Relaxed structures: GaBP2

A uniaxial stress strained GaBP2 along [1-100]. Positive strain is tensile. Indices refer to the conventional cell of the ordered crystal (R3m). On the cubic axes of the simpler crystal in which B and Ga aren't told apart, [1-100] is of the type <211>. The atoms and the rest of the lattice relaxed, so that the only stress is the imposed one.

GaBP2 (R3m), relaxed in r2SCAN+D4 (VASP):
{"group": "R3m", "cell": {"a": 3.514, "c": 17.558}, "sites": [["B", "3a", 0, 0, 0.06], ["Ga", "3a", 0, 0, 0.5606], ["P", "3a", 0, 0, 0.4281], ["P", "3a", 0, 0, 0.9486]]}

GaBP2 (R3m), -1.5% uniaxial strain along [1-100], relaxed in r2SCAN+D3(BJ) (VASP):
{"group": "Cm", "cell": {"a": 5.99, "b": 3.522, "c": 6.184, "beta": 108.64}, "sites": [["B", "2a", 0.0601, 0, 0.0154], ["Ga", "2a", 0.0594, 0.5, 0.516], ["P", "2a", 0.4278, 0, 0.1193], ["P", "2a", 0.45, 0.5, 0.6818]]}

GaBP2 (R3m), -1.5% uniaxial strain along [1-100], relaxed in rev-vdW-DF2 (Quantum ESPRESSO):
{"group": "Cm", "cell": {"a": 6.032, "b": 3.548, "c": 6.231, "beta": 108.63}, "sites": [["B", "2a", 0.0603, 0, 0.0153], ["Ga", "2a", 0.0592, 0.5, 0.5161], ["P", "2a", 0.4278, 0, 0.1187], ["P", "2a", 0.45, 0.5, 0.6823]]}

GaBP2 (R3m), +1.5% uniaxial strain along [1-100], relaxed in r2SCAN+D3(BJ) (VASP):
{"group": "Cm", "cell": {"a": 6.172, "b": 3.5, "c": 6.195, "beta": 109.55}, "sites": [["B", "2a", 0.4407, 0.5, 0.9849], ["Ga", "2a", 0.4378, 0, 0.4821], ["P", "2a", 0.0524, 0, 0.3198], ["P", "2a", 0.0719, 0.5, 0.8808]]}

GaBP2 (R3m), +1.5% uniaxial strain along [1-100], relaxed in rev-vdW-DF2 (Quantum ESPRESSO):
{"group": "Cm", "cell": {"a": 6.215, "b": 3.524, "c": 6.241, "beta": 109.55}, "sites": [["B", "2a", 0.4405, 0.5, 0.9849], ["Ga", "2a", 0.4379, 0, 0.4821], ["P", "2a", 0.0523, 0, 0.3192], ["P", "2a", 0.072, 0.5, 0.8814]]}

GaBP2 (R3m), +3% uniaxial strain along [1-100], relaxed in r2SCAN+D3(BJ) (VASP):
{"group": "Cm", "cell": {"a": 6.263, "b": 3.49, "c": 6.199, "beta": 109.96}, "sites": [["B", "2a", 0.4415, 0.5, 0.9851], ["Ga", "2a", 0.4363, 0, 0.4812], ["P", "2a", 0.0534, 0, 0.3205], ["P", "2a", 0.0714, 0.5, 0.8808]]}

GaBP2 (R3m), +3% uniaxial strain along [1-100], relaxed in rev-vdW-DF2 (Quantum ESPRESSO):
{"group": "Cm", "cell": {"a": 6.307, "b": 3.514, "c": 6.244, "beta": 109.96}, "sites": [["B", "2a", 0.4414, 0.5, 0.9851], ["Ga", "2a", 0.4364, 0, 0.4811], ["P", "2a", 0.0532, 0, 0.32], ["P", "2a", 0.0717, 0.5, 0.8814]]}

GaBP2 (R3m), +3% uniaxial strain along [1-100], relaxed in LDA (GPAW):
{"group": "Cm", "cell": {"a": 6.243, "b": 3.477, "c": 6.205, "beta": 109.9}, "sites": [["B", "2a", 0.4409, 0.5, 0.9843], ["Ga", "2a", 0.437, 0, 0.4829], ["P", "2a", 0.0525, 0, 0.317], ["P", "2a", 0.0724, 0.5, 0.8834]]}

GaBP2 (R3m), +3% uniaxial strain along [1-100], relaxed in r2SCAN+D4 (VASP):
{"group": "Cm", "cell": {"a": 6.269, "b": 3.494, "c": 6.2, "beta": 109.94}, "sites": [["B", "2a", 0.442, 0.5, 0.9853], ["Ga", "2a", 0.4358, 0, 0.4809], ["P", "2a", 0.0532, 0, 0.3207], ["P", "2a", 0.0717, 0.5, 0.8808]]}

GaBP2 (R3m), +3% uniaxial strain along [1-100], other dimensions held, relaxed in r2SCAN+D3(BJ) (VASP):
{"group": "Cm", "cell": {"a": 6.263, "b": 3.511, "c": 6.211, "beta": 109.64}, "sites": [["B", "2a", 0.4418, 0.5, 0.9855], ["Ga", "2a", 0.4361, 0, 0.4809], ["P", "2a", 0.053, 0, 0.3206], ["P", "2a", 0.0717, 0.5, 0.8806]]}

GaBP2 (R3m), +3% uniaxial strain along [1-100], other dimensions held, relaxed in rev-vdW-DF2 (Quantum ESPRESSO):
{"group": "Cm", "cell": {"a": 6.307, "b": 3.535, "c": 6.257, "beta": 109.64}, "sites": [["B", "2a", 0.4417, 0.5, 0.9855], ["Ga", "2a", 0.4362, 0, 0.4808], ["P", "2a", 0.0529, 0, 0.32], ["P", "2a", 0.0719, 0.5, 0.8813]]}
